Relaxed structures: HfNbN2

Films of HfNbN2 with (001) faces were cut to different thicknesses. Each has the bulk's composition, and bare surfaces. Indices refer to the conventional cell of the ordered crystal (Pmmn). On the hexagonal axes of the simpler crystal in which Nb and Hf aren't told apart, (001) is of the type {10-10}. The in-plane lattice was held at the bulk's, and all atoms relaxed.

The (001) surface of HfNbN2 (Pmmn), 5.3 Å film, relaxed in PBEsol (VASP):
8
Lattice="3.0302 0 0 0 5.4438 0 0 0 17.3645" pbc="T T F"
Hf 0.758 4.083 6.733
N 2.273 0.003 7.368
N 2.273 2.719 7.368
Nb 0.758 1.361 8.121
Nb 2.273 4.083 9.244
N 0.758 2.725 9.996
N 0.758 5.441 9.996
Hf 2.273 1.361 10.631

The (001) surface of HfNbN2 (Pmmn), 10.5 Å film, relaxed in PBEsol (VASP):
16
Lattice="3.0302 0 0 0 5.4438 0 0 0 22.6339" pbc="T T F"
Hf 0.758 4.083 6.721
N 2.273 0.021 7.355
N 2.273 2.701 7.355
Nb 0.758 1.361 8.189
Nb 2.273 4.083 9.178
N 0.758 0.005 9.975
N 0.758 2.717 9.975
Hf 2.273 1.361 10.847
Hf 0.758 4.083 11.787
N 2.273 2.727 12.659
N 2.273 5.439 12.659
Nb 0.758 1.361 13.456
Nb 2.273 4.083 14.445
N 0.758 2.743 15.279
N 0.758 5.423 15.279
Hf 2.273 1.361 15.913

The (001) surface of HfNbN2 (Pmmn), 15.8 Å film, relaxed in PBEsol (VASP):
24
Lattice="3.0302 0 0 0 5.4438 0 0 0 27.9034" pbc="T T F"
Hf 0.758 4.083 6.718
N 2.273 0.021 7.358
N 2.273 2.701 7.358
Nb 0.758 1.361 8.192
Nb 2.273 4.083 9.173
N 0.758 0.006 9.976
N 0.758 2.716 9.976
Hf 2.273 1.361 10.855
Hf 0.758 4.083 11.776
N 2.273 0.007 12.652
N 2.273 2.715 12.652
Nb 0.758 1.361 13.509
Nb 2.273 4.083 14.394
N 0.758 2.729 15.251
N 0.758 5.437 15.251
Hf 2.273 1.361 16.128
Hf 0.758 4.083 17.048
N 2.273 2.728 17.927
N 2.273 5.438 17.927
Nb 0.758 1.361 18.731
Nb 2.273 4.083 19.711
N 0.758 2.743 20.546
N 0.758 5.423 20.546
Hf 2.273 1.361 21.185
